Relaxed structures from a DFT study of interstitial C in TeO2 (P41212)

They can include metastable forms and reference structures, such as a clean host or a free molecule. Learned potentials proposed many of the starting structures, and made any amorphous part.

A periodic cell (CO64Te32, charge -1, atomic moments summing to 0.6 μB), relaxed in r2SCAN:
97
Lattice="0 9.6885 -7.7035 9.6885 0 -7.7035 -9.6885 0 -7.7035" pbc="T T T"
O -1.24 8.967 -20.655
O 1.167 7.937 -19.75
Te -0.123 9.545 -19.256
Te 4.667 9.589 -19.282
O -1.764 6.065 -18.734
O -0.648 8.444 -17.828
O 4.111 8.53 -17.818
Te 2.55 7.136 -17.293
Te -2.273 7.16 -17.302
O 1.281 5.516 -16.811
O -3.526 5.565 -16.802
O -1.122 6.624 -15.904
O 3.706 6.599 -15.909
O -5.948 6.687 -15.919
Te 5.076 9.678 -15.492
Te -4.687 5.029 -15.417
Te 0.132 4.985 -15.407
O -3.119 3.629 -14.958
O 6.851 8.306 -14.981
O 1.721 3.659 -14.932
O -7.959 8.503 -14.895
O -3.123 8.499 -14.882
O 1.73 8.478 -14.93
O 0.663 1.23 -13.99
O 0.696 6.073 -13.976
O 5.544 6.061 -13.963
O -4.143 6.08 -13.944
Te -2.608 2.528 -13.517
Te 2.238 2.569 -13.477
Te -7.425 7.387 -13.478
Te 2.282 7.409 -13.48
Te 7.217 7.328 -13.449
Te -2.574 7.42 -13.435
O 3.523 4.183 -12.958
O -6.131 9.014 -12.984
O -1.3 9.039 -12.962
O 3.541 9.043 -12.991
O -1.381 4.248 -12.949
O -6.272 4.259 -12.872
O -3.854 3.027 -12.188
O 1.049 3.118 -12.141
O 5.952 3.085 -12.083
O 1.126 7.943 -12.092
O 5.995 7.954 -12.131
O -3.725 7.978 -12.048
Te -0.21 4.747 -11.575
Te 4.678 4.713 -11.567
Te 4.727 9.525 -11.607
Te -0.131 9.582 -11.587
Te -5.004 4.7 -11.546
Te 9.52 4.694 -11.523
O -1.745 1.159 -11.052
O 3.017 1.2 -11.143
O 3.094 6.025 -11.052
O -1.756 6.08 -11.057
O -6.566 1.17 -11.004
O -6.533 6.061 -11.008
O 4.175 8.414 -10.188
O -5.513 3.605 -10.111
O -0.734 3.627 -10.148
O 4.152 3.612 -10.135
O 8.92 3.661 -10.068
O -0.685 8.503 -10.147
Te 2.508 2.28 -9.667
Te 7.379 2.224 -9.617
Te -7.12 2.268 -9.592
Te -2.277 2.275 -9.631
Te 2.57 7.136 -9.621
Te -2.259 7.175 -9.588
O 6.311 0.474 -9.194
O 1.274 0.626 -9.139
O -8.39 0.666 -9.091
O -3.55 0.661 -9.096
O -3.527 5.534 -9.083
O 1.388 5.473 -9.049
O -1.013 6.601 -8.313
C 3.872 1.723 -8.152
O 8.565 1.748 -8.228
O -5.971 1.762 -8.186
O -1.125 1.762 -8.237
Te -9.559 0.123 -7.713
Te -4.699 0.137 -7.7
Te 0.134 0.121 -7.715
Te -4.68 4.982 -7.698
Te 0.155 4.983 -7.707
O 3.976 2.62 -7.24
O -3.104 3.65 -7.208
O 1.609 3.65 -7.094
O 5.817 0.954 -6.308
O -4.159 1.229 -6.267
O 0.673 1.19 -6.285
O 0.66 6.111 -6.271
Te -2.561 2.571 -5.758
Te 2.272 2.609 -5.673
O -1.331 4.19 -5.227
O 1.032 3.1 -4.284
O -1.684 1.25 -3.403

A periodic cell (CO32Te16, charge +3, atomic moments summing to 0.7 μB), relaxed in r2SCAN:
49
Lattice="-9.6885 0 0 0 -9.6885 0 -4.8443 -4.8443 7.7035" pbc="T T T"
O -5.398 -7.408 0.083
O -3.186 -1.315 0.331
O -7.973 -5.979 0.496
O -8.028 -1.198 0.473
C -4.332 -7.453 0.736
O -3.562 -6.418 0.947
O -3.91 -8.601 1.204
O -9.102 -8.407 1.419
O -9.057 -3.609 1.431
O -4.196 -3.631 1.403
Te -2.631 -2.378 1.93
Te -7.438 -2.289 1.873
Te -7.521 -7.077 1.956
O -11.051 -10.369 2.434
O -6.222 -10.326 2.356
O -6.115 -5.582 2.434
Te -2.181 -7.262 2.522
O -11.027 -5.517 2.57
O -3.832 -11.435 3.194
O -8.583 -11.51 3.334
O -8.653 -6.474 3.368
O -3.635 -6.767 3.605
Te -9.757 -9.948 3.737
Te -5.083 -9.822 3.761
Te -5.04 -4.982 3.843
Te -9.776 -4.812 3.885
O -11.556 -3.499 4.096
O -6.637 -8.56 4.307
O -11.328 -8.147 4.334
O -6.578 -3.652 4.289
O -5.558 -10.941 5.214
O -10.466 -10.833 5.229
O -5.599 -6.073 5.271
O -10.435 -5.785 5.379
Te -12.07 -12.185 5.628
Te -7.072 -12.211 5.715
Te -7.112 -7.44 5.749
Te -12.166 -7.237 5.829
O -8.47 -4.26 6.15
O -13.12 -8.947 6.292
O -13.283 -4.141 6.26
O -8.342 -9.096 6.38
O -5.918 -7.935 7.115
O -10.765 -7.724 7.094
O -6.02 -12.743 7.164
Te -9.524 -5.099 7.431
Te -9.734 -9.37 7.593
Te -14.463 -14.33 7.655
Te -14.365 -9.513 7.652

A periodic cell (CO64Te32, charge +3, atomic moments summing to 0.7 μB), relaxed in r2SCAN:
97
Lattice="0 9.6885 -7.7035 9.6885 0 -7.7035 -9.6885 0 -7.7035" pbc="T T T"
O -1.269 9.025 -20.671
O 1.161 7.96 -19.758
Te -0.119 9.572 -19.284
Te 4.654 9.588 -19.281
Te -0.03 4.804 -19.143
O -1.645 6.07 -18.772
O 4.138 8.484 -17.862
O -0.662 8.493 -17.834
O -0.605 3.753 -17.712
O -5.473 8.542 -17.727
Te 2.512 7.222 -17.382
Te -2.2 7.151 -17.335
O -3.505 5.511 -16.787
O 1.362 5.562 -16.765
O 3.734 6.779 -15.955
O -1.08 1.776 -15.913
O -1.067 6.633 -15.93
O -5.905 6.666 -15.883
Te -4.641 9.408 -15.628
Te 4.815 5.211 -15.451
Te -4.658 4.955 -15.411
Te 0.166 4.997 -15.404
O -3.157 8.342 -14.979
O -3.108 3.627 -14.898
O 1.75 3.691 -14.87
O -7.97 8.461 -14.928
O 1.741 8.509 -14.853
O 6.623 8.555 -14.914
O 0.686 1.211 -13.999
O 5.5 6.151 -13.985
O -4.131 6.025 -13.931
O 0.679 6.088 -13.944
Te -7.405 7.408 -13.471
Te 2.298 7.357 -13.491
Te 7.128 7.459 -13.469
Te -2.574 2.551 -13.431
Te 2.213 2.55 -13.449
Te -2.582 7.292 -13.41
O -6.163 4.196 -12.97
O -1.33 4.208 -12.97
O -1.289 8.979 -12.952
O -6.127 9.056 -13.02
O 3.594 4.097 -12.879
O 3.554 8.931 -12.904
O 1.052 3.093 -12.065
O -3.727 7.932 -12.1
O -3.721 3.111 -12.043
O 1.143 7.827 -12.03
O 6.007 7.993 -12.035
O 6.075 2.912 -11.807
Te -5.02 4.708 -11.566
Te -0.17 4.721 -11.589
Te -0.012 9.392 -11.623
Te 4.715 9.571 -11.574
Te 4.708 4.696 -11.504
O -1.721 1.223 -11.095
O -1.781 6.048 -11.095
O -6.613 6.087 -11.051
O 3.131 1.214 -11.049
O 3.209 6.055 -11.019
O -5.623 3.621 -10.155
O -0.724 8.474 -10.155
O -0.736 3.642 -10.123
O 4.168 3.639 -10.044
Te -7.188 2.258 -9.724
Te -2.201 2.316 -9.653
Te 2.581 2.296 -9.59
Te -2.266 7.129 -9.614
Te 2.57 7.086 -9.565
Te 7.402 2.425 -9.479
O -3.573 0.535 -9.184
O -8.388 0.59 -9.138
O 1.339 0.664 -9.081
O 6.186 0.774 -9.126
O 1.374 5.493 -9.073
O -3.519 5.488 -9.022
O -1.07 6.599 -8.27
O -1.1 1.76 -8.242
O 3.739 1.777 -8.198
Te -9.551 0.114 -7.731
Te 0.153 0.152 -7.708
Te 5.028 0.19 -7.732
Te 0.187 4.976 -7.685
O -5.327 2.279 -7.608
O 1.732 3.656 -7.217
C -4.263 2.236 -6.957
O -3.475 3.245 -6.761
O -3.872 1.068 -6.47
O 0.66 1.244 -6.254
O 5.525 1.248 -6.256
O 0.675 6.063 -6.23
Te 2.272 2.572 -5.757
Te -2.132 2.413 -5.122
O -1.304 4.164 -5.067
O 1.075 3.119 -4.401
O 3.002 1.191 -3.497
O -1.616 1.469 -3.353

A periodic cell (CO32Te16, charge +4), relaxed in r2SCAN:
49
Lattice="-9.6885 0 0 0 -9.6885 0 -4.8443 -4.8443 7.7035" pbc="T T T"
Te -4.589 -9.497 0.012
Te -9.603 -4.854 0.048
Te -4.668 -4.723 0.068
O -7.959 -6.038 0.49
O -3.047 -5.974 0.49
O -2.982 -1.111 0.477
O -8.108 -1.255 0.76
O -8.454 -8.794 1.159
C -7.708 -9.84 1.352
O -4.106 -8.36 1.426
O -8.915 -3.694 1.423
O -4.133 -3.561 1.434
Te -2.579 -7.083 1.938
Te -7.204 -6.942 1.996
Te -2.534 -2.163 2.005
O -6.693 -9.902 2.102
Te -7.397 -2.666 2.13
O -10.945 -10.282 2.453
O -10.954 -5.474 2.464
O -6.128 -5.283 2.473
O -3.761 -11.306 3.339
O -8.541 -6.659 3.267
O -3.75 -6.496 3.349
O -8.524 -11.625 3.434
Te -4.805 -4.792 3.774
Te -9.873 -9.824 3.909
Te -9.804 -4.972 3.85
O -6.598 -3.505 4.201
Te -4.703 -9.585 4.332
O -11.414 -8.523 4.375
O -11.355 -3.713 4.388
O -6.366 -8.397 4.522
O -10.376 -10.947 5.322
O -5.553 -10.895 5.323
O -10.257 -6.165 5.294
O -5.539 -5.729 5.339
Te -7.254 -12.17 5.662
Te -11.913 -12.29 5.811
Te -11.793 -7.299 5.769
Te -7.207 -7.51 5.958
O -13.447 -9.154 6.131
O -13.22 -4.316 6.118
O -8.369 -4.117 6.225
O -8.419 -9.024 6.285
O -5.973 -12.842 6.984
Te -5.039 -4.832 7.106
O -10.824 -12.837 7.23
O -10.895 -8.007 7.238
O -5.981 -7.999 7.311

A periodic cell (CO32Te16, charge +4), relaxed in HSE06:
49
Lattice="-9.6885 0 0 0 -9.6885 0 -4.8443 -4.8443 7.7035" pbc="T T T"
O -8.006 -5.93 0.508
O -3.21 -1.283 0.518
O -7.962 -1.146 0.493
C -4.409 -7.418 0.583
O -3.674 -6.391 0.782
O -4.024 -8.524 1.174
O -9.088 -8.38 1.429
O -4.145 -3.607 1.43
O -9.046 -3.534 1.414
Te -7.517 -7.068 1.906
Te -2.514 -2.434 1.878
Te -7.442 -2.291 1.86
O -10.983 -10.422 2.32
O -6.073 -10.408 2.403
O -6.14 -5.551 2.407
Te -2.239 -7.249 2.542
O -10.998 -5.577 2.659
O -8.532 -11.448 3.341
O -8.58 -6.541 3.385
O -3.476 -11.599 3.502
O -3.74 -6.753 3.516
Te -9.757 -9.955 3.656
Te -5.065 -5.032 3.828
Te -5.198 -9.72 3.873
Te -9.715 -4.93 3.966
O -6.701 -8.575 4.337
O -11.414 -8.125 4.283
O -6.567 -3.679 4.317
O -11.378 -3.626 4.312
O -10.615 -10.817 5.083
O -5.569 -10.949 5.248
O -5.629 -6.137 5.239
Te -12.245 -12.017 5.277
O -10.341 -5.936 5.424
Te -7.076 -12.258 5.731
Te -7.153 -7.4 5.785
Te -12.126 -7.211 5.854
O -8.417 -4.359 6.203
O -13.2 -8.878 6.272
O -13.197 -4.005 6.281
O -8.428 -9.054 6.358
O -6.01 -12.746 7.169
O -6.019 -7.935 7.159
O -10.842 -7.747 7.16
O -10.255 -12.336 7.547
Te -9.527 -5.063 7.509
Te -14.391 -14.258 7.615
Te -9.735 -9.351 7.636
Te -14.351 -9.484 7.68

A periodic cell (CO32Te16, charge +3, net moment 1 μB), relaxed in HSE06:
49
Lattice="-9.6885 0 0 0 -9.6885 0 -4.8443 -4.8443 7.7035" pbc="T T T"
Te -4.676 -9.418 0.004
Te -4.74 -4.755 0.022
Te -9.462 -4.664 0.028
C -8.055 -9.603 0.379
O -7.927 -6.006 0.513
O -3.097 -6.038 0.473
O -3.259 -1.27 0.572
O -8.025 -1.222 0.568
O -8.39 -8.849 1.337
O -4.112 -8.458 1.514
O -4.169 -3.709 1.476
O -8.994 -3.546 1.455
Te -7.265 -6.971 1.984
Te -2.596 -7.031 1.975
Te -2.622 -2.279 2.007
Te -7.4 -2.335 2.124
O -11.05 -10.336 2.345
O -6.115 -10.42 2.474
O -11.055 -5.452 2.501
O -6.189 -5.301 2.495
O -8.627 -6.659 3.201
O -3.834 -6.424 3.287
O -8.587 -11.388 3.413
O -3.727 -11.45 3.432
Te -9.944 -9.767 3.737
Te -4.867 -4.752 3.692
Te -4.986 -9.81 3.831
Te -9.844 -5.021 3.864
O -6.634 -3.38 4.156
O -11.498 -8.463 4.287
O -6.587 -8.459 4.284
O -11.388 -3.715 4.497
O -10.501 -10.829 5.197
O -5.605 -10.797 5.328
O -10.275 -6.172 5.263
O -5.468 -5.715 5.267
Te -7.129 -12.062 5.657
Te -7.331 -7.646 5.775
Te -11.901 -7.416 5.797
Te -11.802 -12.196 5.855
O -8.407 -9.176 6.26
O -13.205 -8.967 6.325
O -8.207 -4.175 6.41
O -5.803 -12.909 6.804
O -12.653 -4.401 6.896
O -10.73 -8.009 7.147
O -6.029 -7.89 7.103
Te -5.88 -5.122 7.076
O -10.492 -12.532 7.163

A periodic cell (CO32Te16, charge +2), relaxed in HSE06:
49
Lattice="-9.6885 0 0 0 -9.6885 0 -4.8443 -4.8443 7.7035" pbc="T T T"
Te -9.5 -4.66 0.043
O -3.01 -6.077 0.392
C -8.084 -9.592 0.456
O -7.959 -6.009 0.548
O -3.207 -1.196 0.509
O -7.986 -1.211 0.625
O -4.098 -3.706 1.345
O -8.461 -8.854 1.403
O -9.008 -3.535 1.449
O -4.062 -8.434 1.46
Te -2.515 -7.066 1.888
Te -7.257 -6.954 2.018
Te -2.6 -2.214 1.957
Te -7.412 -2.333 2.177
O -11.099 -10.299 2.402
O -11.027 -5.447 2.482
O -6.168 -5.34 2.545
O -6.203 -10.382 2.573
O -3.763 -6.429 3.156
O -3.778 -11.445 3.347
O -8.605 -6.618 3.252
O -8.662 -11.434 3.427
Te -4.719 -4.751 3.598
Te -9.975 -9.788 3.789
Te -4.994 -9.803 3.882
Te -9.861 -4.996 3.88
O -6.619 -3.404 4.186
O -11.522 -8.461 4.303
O -6.492 -8.295 4.326
O -11.449 -3.75 4.559
O -10.583 -10.858 5.222
O -10.301 -6.172 5.256
O -4.8 -5.614 5.272
O -5.571 -10.8 5.364
Te -7.155 -12.119 5.695
Te -7.417 -7.589 5.784
Te -11.918 -7.417 5.814
Te -11.885 -12.221 5.908
O -8.438 -9.273 6.183
O -13.245 -8.95 6.339
O -8.432 -4.081 6.261
O -5.935 -13.02 6.864
Te -5.877 -5.319 6.894
O -12.631 -14.067 6.988
O -10.73 -8.06 7.118
O -6.114 -7.942 7.121
O -10.582 -12.491 7.246
Te -9.556 -14.22 7.684
Te -9.561 -9.648 7.665

A periodic cell (CO32Te16, charge +1, net moment 1 μB), relaxed in HSE06:
49
Lattice="-9.6885 0 0 0 -9.6885 0 -4.8443 -4.8443 7.7035" pbc="T T T"
Te -4.69 -4.638 0.024
Te -4.642 -9.434 0.07
O -7.376 -0.855 0.395
O -8.776 -3.176 0.527
O -7.985 -5.818 0.614
O -3.002 -5.761 0.624
O -2.961 -0.958 0.597
O -4.247 -3.329 1.297
O -8.998 -8.35 1.382
O -4.089 -8.198 1.358
C -7.047 -1.188 1.524
Te -7.44 -7.068 1.906
Te -2.494 -7.009 1.906
Te -2.586 -2.236 1.918
O -6.221 -10.24 2.251
Te -7.753 -3.075 2.289
O -10.8 -5.411 2.436
O -10.675 -10.638 2.53
O -5.992 -5.61 2.509
O -3.617 -11.331 3.371
O -8.468 -6.571 3.406
O -3.507 -6.531 3.428
O -8.294 -11.635 3.908
Te -9.802 -4.994 3.943
Te -4.938 -5.044 3.94
Te -9.744 -9.929 3.973
Te -4.885 -9.764 4.066
O -11.336 -8.582 4.267
O -6.575 -8.584 4.393
O -11.382 -3.717 4.431
O -6.596 -3.804 4.497
O -5.594 -11.062 5.163
O -10.392 -6.194 5.303
O -5.467 -6.202 5.312
O -10.391 -10.924 5.416
Te -7.25 -12.233 5.716
Te -11.88 -7.435 5.655
Te -7.175 -7.422 5.73
Te -11.952 -12.262 5.801
O -3.917 -9.241 5.83
O -8.52 -8.951 6.221
O -13.374 -4.079 6.229
O -8.525 -4.119 6.235
O -10.986 -8.186 7.088
O -6.175 -8.079 7.168
O -6.08 -12.872 7.251
O -10.916 -12.817 7.256
Te -4.796 -9.525 7.532
Te -14.493 -14.228 7.659

A periodic cell (CO32Te16), relaxed in HSE06:
49
Lattice="-9.6885 0 0 0 -9.6885 0 -4.8443 -4.8443 7.7035" pbc="T T T"
Te -9.551 -4.736 0.016
O -5.651 -2.329 0.314
O -2.873 -6.221 0.393
O -3.146 -1.286 0.432
O -8.024 -6.103 0.493
O -8.115 -1.305 0.566
O -8.995 -8.521 1.423
O -4.098 -8.497 1.402
O -3.929 -3.931 1.38
O -9.062 -3.707 1.5
Te -7.467 -7.164 1.928
Te -2.508 -7.218 1.941
Te -2.624 -2.365 1.869
Te -7.561 -2.281 2.064
O -11.079 -10.384 2.444
O -6.214 -5.513 2.403
O -6.286 -10.364 2.487
O -10.993 -5.577 2.462
O -3.864 -11.564 3.187
O -3.77 -6.608 3.185
O -8.59 -6.66 3.334
O -8.718 -11.438 3.424
Te -5.019 -9.905 3.78
Te -9.976 -9.834 3.841
Te -9.865 -5.041 3.844
Te -5.044 -5.025 3.774
O -11.621 -8.499 4.237
O -6.52 -8.537 4.33
O -6.574 -3.642 4.313
O -11.414 -3.683 4.357
O -5.593 -6.109 5.202
O -5.471 -10.951 5.257
O -10.537 -10.855 5.302
O -10.435 -6.141 5.252
Te -12.125 -7.395 5.657
Te -12.006 -12.331 5.794
Te -7.051 -12.26 5.779
Te -7.1 -7.501 5.764
O -8.288 -9.194 6.22
O -13.158 -4.291 6.34
O -8.346 -4.153 6.278
O -13.177 -9.021 6.409
O -5.869 -12.843 7.098
O -10.806 -12.775 7.162
C -10.659 -7.997 7.188
O -5.948 -7.968 7.162
Te -9.5 -14.361 7.649
Te -9.383 -9.821 7.629
Te -14.381 -14.442 7.689

A periodic cell (CO32Te16, charge -1, net moment 1 μB), relaxed in HSE06:
49
Lattice="-9.6885 0 0 0 -9.6885 0 -4.8443 -4.8443 7.7035" pbc="T T T"
O -7.732 -6.237 0.392
O -3.152 -6.052 0.443
O -7.971 -1.261 0.394
O -0.909 -2.21 0.462
O -3.299 -1.225 0.568
O -8.732 -3.871 1.346
O -8.936 -8.53 1.406
O -4.151 -8.449 1.39
O -4.193 -3.668 1.406
Te -7.367 -7.179 1.932
Te -2.6 -7.098 1.894
Te -7.472 -2.331 1.857
Te -2.625 -2.209 2.013
O -6.244 -10.315 2.432
O -11.057 -5.46 2.396
O -11.141 -10.274 2.481
O -6.173 -5.52 2.467
O -8.723 -11.509 3.152
O -8.649 -6.592 3.184
O -3.744 -6.595 3.284
O -3.858 -11.367 3.367
Te -9.858 -9.825 3.774
Te -5.09 -9.794 3.797
Te -9.866 -4.997 3.767
Te -5.014 -4.974 3.821
O -11.355 -8.456 4.303
O -6.71 -8.451 4.289
O -11.395 -3.606 4.335
O -6.564 -3.609 4.331
O -10.345 -10.884 5.224
O -10.408 -6.058 5.202
O -5.653 -10.798 5.281
O -5.532 -6.041 5.257
Te -7.142 -12.265 5.782
Te -11.914 -12.222 5.784
Te -11.97 -7.452 5.752
Te -7.207 -7.405 5.753
O -13.089 -9.134 6.19
O -8.432 -9.008 6.263
O -8.313 -4.218 6.32
O -13.147 -4.127 6.287
O -10.689 -12.761 7.085
O -5.947 -12.741 7.131
O -10.81 -7.929 7.144
C -5.856 -7.945 7.267
Te -14.326 -14.376 7.631
Te -14.319 -9.652 7.568
Te -9.543 -14.381 7.664
Te -9.57 -9.543 7.668

A periodic cell (CO32Te16, charge -2), relaxed in HSE06:
49
Lattice="-9.6885 0 0 0 -9.6885 0 -4.8443 -4.8443 7.7035" pbc="T T T"
Te -4.688 -9.538 0.011
Te -9.483 -4.723 0.007
Te -4.723 -4.646 0.022
Te -9.475 -9.605 0.064
O -7.882 -5.82 0.431
O -7.891 -1.206 0.449
O -3.13 -5.851 0.523
O -3.056 -1.045 0.544
O -4.196 -3.402 1.312
O -4.219 -8.361 1.369
O -9.018 -3.527 1.374
C -8.97 -8.442 1.67
Te -7.402 -7.176 1.806
Te -2.527 -7.05 1.849
Te -7.383 -2.327 1.895
Te -2.552 -2.276 1.874
O -10.817 -5.518 2.314
O -5.824 -5.324 2.349
O -6.027 -10.419 2.388
O -10.877 -10.57 2.483
O -10.028 -8.173 2.464
O -8.412 -11.516 3.327
O -3.635 -11.433 3.314
O -3.503 -6.511 3.35
O -8.231 -6.346 3.302
Te -4.982 -9.867 3.83
Te -9.758 -5.051 3.8
Te -9.88 -9.783 3.857
Te -4.9 -4.957 3.881
O -6.609 -8.656 4.38
O -11.447 -3.806 4.351
O -6.555 -3.774 4.446
O -11.54 -8.724 4.451
O -10.298 -6.282 5.092
O -5.475 -6.254 5.123
O -10.409 -11.078 5.246
O -5.471 -11.025 5.215
Te -11.935 -12.294 5.696
Te -11.998 -7.435 5.736
Te -7.093 -7.429 5.719
Te -7.109 -12.268 5.768
O -13.384 -8.885 6.237
O -8.517 -8.927 6.274
O -13.302 -4.231 6.279
O -8.481 -4.117 6.269
O -10.939 -12.888 7.184
O -6.082 -12.755 7.241
O -10.934 -7.954 7.171
O -6.089 -7.96 7.187

A periodic cell (CO32Te16, charge +4), relaxed in DD-RSH-CAM:
49
Lattice="-9.6885 0 0 0 -9.6885 0 -4.8443 -4.8443 7.7035" pbc="T T T"
O -8.024 -5.879 0.536
O -7.95 -1.123 0.511
C -4.398 -7.399 0.574
O -3.221 -1.264 0.584
O -3.681 -6.392 0.804
O -4.03 -8.508 1.158
O -9.07 -8.349 1.37
O -4.145 -3.588 1.42
O -9.037 -3.484 1.377
Te -7.544 -7.044 1.89
Te -2.521 -2.44 1.883
Te -7.46 -2.27 1.853
O -10.982 -10.466 2.316
O -6.104 -10.418 2.428
O -6.167 -5.567 2.423
Te -2.273 -7.245 2.57
O -11.041 -5.594 2.711
O -8.549 -11.438 3.318
O -8.616 -6.545 3.341
O -3.432 -11.643 3.513
O -3.772 -6.757 3.497
Te -9.776 -9.982 3.63
Te -5.096 -5.062 3.826
Te -5.246 -9.741 3.892
Te -9.737 -4.964 3.964
O -11.432 -8.095 4.295
O -6.56 -3.712 4.336
O -6.715 -8.603 4.362
O -11.33 -3.648 4.364
O -10.624 -10.831 5.042
O -5.613 -10.976 5.223
O -5.67 -6.171 5.198
Te -12.22 -12.039 5.268
O -10.328 -5.95 5.416
Te -7.068 -12.302 5.727
Te -7.147 -7.414 5.782
Te -12.081 -7.2 5.864
O -13.172 -8.832 6.301
O -8.372 -4.372 6.25
O -13.196 -4 6.268
O -8.411 -9.031 6.398
O -5.981 -12.767 7.134
O -6.005 -7.928 7.123
O -10.817 -7.752 7.145
O -10.209 -12.308 7.521
Te -9.479 -5.038 7.54
Te -14.367 -14.238 7.594
Te -9.72 -9.328 7.645
Te -14.325 -9.438 7.667

A periodic cell (CO32Te16, charge +3, net moment 1 μB), relaxed in DD-RSH-CAM:
49
Lattice="-9.6885 0 0 0 -9.6885 0 -4.8443 -4.8443 7.7035" pbc="T T T"
Te -4.642 -9.399 0
Te -4.73 -4.745 0.032
Te -9.439 -4.646 0.025
C -8.021 -9.584 0.395
O -7.941 -5.974 0.548
O -3.121 -6.004 0.517
O -8.002 -1.187 0.592
O -3.279 -1.248 0.595
O -8.373 -8.827 1.33
O -8.988 -3.507 1.41
O -4.103 -8.43 1.483
O -4.187 -3.687 1.46
Te -2.637 -7.002 1.987
Te -7.28 -6.943 1.987
Te -2.654 -2.257 2.004
Te -7.426 -2.312 2.108
O -11.078 -10.357 2.369
O -6.153 -10.428 2.5
O -11.079 -5.467 2.53
O -6.218 -5.307 2.531
O -8.64 -6.648 3.178
O -3.868 -6.39 3.272
O -8.607 -11.382 3.376
O -3.767 -11.435 3.398
Te -9.97 -9.793 3.728
Te -4.897 -4.744 3.684
Te -5.019 -9.838 3.831
Te -9.866 -5.048 3.862
O -6.64 -3.391 4.171
O -11.485 -8.509 4.321
O -6.593 -8.498 4.318
O -11.36 -3.75 4.53
O -10.499 -10.871 5.157
O -10.289 -6.212 5.227
O -5.611 -10.83 5.3
O -5.489 -5.68 5.262
Te -7.108 -12.087 5.659
Te -11.759 -12.215 5.846
Te -7.333 -7.681 5.782
Te -11.873 -7.446 5.797
O -8.391 -9.177 6.305
O -13.18 -8.961 6.349
O -8.168 -4.17 6.436
O -5.787 -12.924 6.771
O -12.606 -4.399 6.926
O -10.446 -12.54 7.122
O -10.699 -8.028 7.113
O -6.005 -7.899 7.059
Te -5.833 -5.109 7.065

A periodic cell (CO32Te16, charge +2), relaxed in DD-RSH-CAM:
49
Lattice="-9.6885 0 0 0 -9.6885 0 -4.8443 -4.8443 7.7035" pbc="T T T"
Te -9.476 -4.651 0.042
O -3.024 -6.032 0.428
C -8.063 -9.574 0.46
O -3.22 -1.167 0.545
O -7.954 -5.974 0.584
O -7.974 -1.176 0.642
O -4.11 -3.678 1.325
O -8.444 -8.83 1.388
O -4.047 -8.395 1.435
O -9.002 -3.502 1.407
Te -2.544 -7.029 1.895
Te -7.268 -6.932 2.025
Te -2.632 -2.194 1.962
Te -7.44 -2.308 2.157
O -11.128 -10.321 2.427
O -11.039 -5.459 2.513
O -6.236 -10.396 2.593
O -6.184 -5.356 2.586
O -3.782 -6.391 3.138
O -8.616 -6.608 3.229
O -3.817 -11.429 3.318
O -8.679 -11.42 3.388
Te -4.746 -4.748 3.596
Te -10.003 -9.816 3.783
Te -5.03 -9.835 3.879
Te -9.87 -5.026 3.884
O -6.623 -3.412 4.195
O -11.515 -8.504 4.331
O -6.506 -8.357 4.358
O -11.416 -3.782 4.594
O -10.581 -10.892 5.193
O -10.318 -6.21 5.224
O -5.582 -10.832 5.341
O -4.82 -5.589 5.258
Te -7.139 -12.144 5.689
Te -7.402 -7.622 5.797
Te -11.895 -7.451 5.811
Te -11.85 -12.244 5.9
O -8.423 -9.258 6.218
O -8.409 -4.07 6.283
O -13.226 -8.948 6.361
O -5.92 -13.032 6.831
Te -5.856 -5.302 6.88
O -12.594 -14.061 7.006
O -10.708 -8.088 7.083
O -6.093 -7.974 7.094
O -10.551 -12.499 7.211
Te -9.524 -14.19 7.686
Te -9.548 -9.637 7.679

A periodic cell (CO32Te16, charge +1, net moment 1 μB), relaxed in DD-RSH-CAM:
49
Lattice="-9.6885 0 0 0 -9.6885 0 -4.8443 -4.8443 7.7035" pbc="T T T"
Te -4.63 -9.404 0.081
Te -4.648 -4.615 0.051
O -8.657 -3.203 0.404
O -7.379 -0.814 0.385
O -7.998 -5.824 0.597
O -3.009 -5.71 0.673
O -2.964 -0.899 0.675
O -9.005 -8.307 1.337
O -4.099 -8.136 1.311
O -4.214 -3.293 1.288
C -7.067 -1.151 1.504
Te -7.473 -7.044 1.896
Te -2.538 -6.978 1.925
Te -2.595 -2.204 1.937
O -6.25 -10.267 2.247
Te -7.832 -3.014 2.272
O -6.053 -5.612 2.521
O -10.865 -5.441 2.501
O -10.675 -10.65 2.578
O -3.598 -11.328 3.389
O -8.518 -6.555 3.358
O -3.563 -6.527 3.407
O -8.313 -11.655 3.909
Te -5.008 -5.061 3.935
Te -9.816 -5.003 3.938
Te -9.749 -9.949 4
Te -4.905 -9.799 4.084
O -11.289 -8.589 4.311
O -6.56 -8.628 4.441
O -6.619 -3.871 4.526
O -11.346 -3.732 4.467
O -5.636 -11.131 5.08
O -10.391 -6.191 5.29
O -5.499 -6.24 5.275
O -10.399 -10.931 5.423
Te -7.235 -12.278 5.712
Te -7.146 -7.452 5.74
Te -11.82 -7.433 5.669
Te -11.93 -12.286 5.807
O -3.978 -9.316 5.802
O -13.345 -4.073 6.241
O -8.465 -8.967 6.278
O -8.507 -4.121 6.265
O -10.897 -8.144 7.069
O -6.053 -12.881 7.187
O -10.896 -12.84 7.235
O -6.125 -8.058 7.157
Te -4.778 -9.505 7.523
Te -14.471 -14.199 7.646
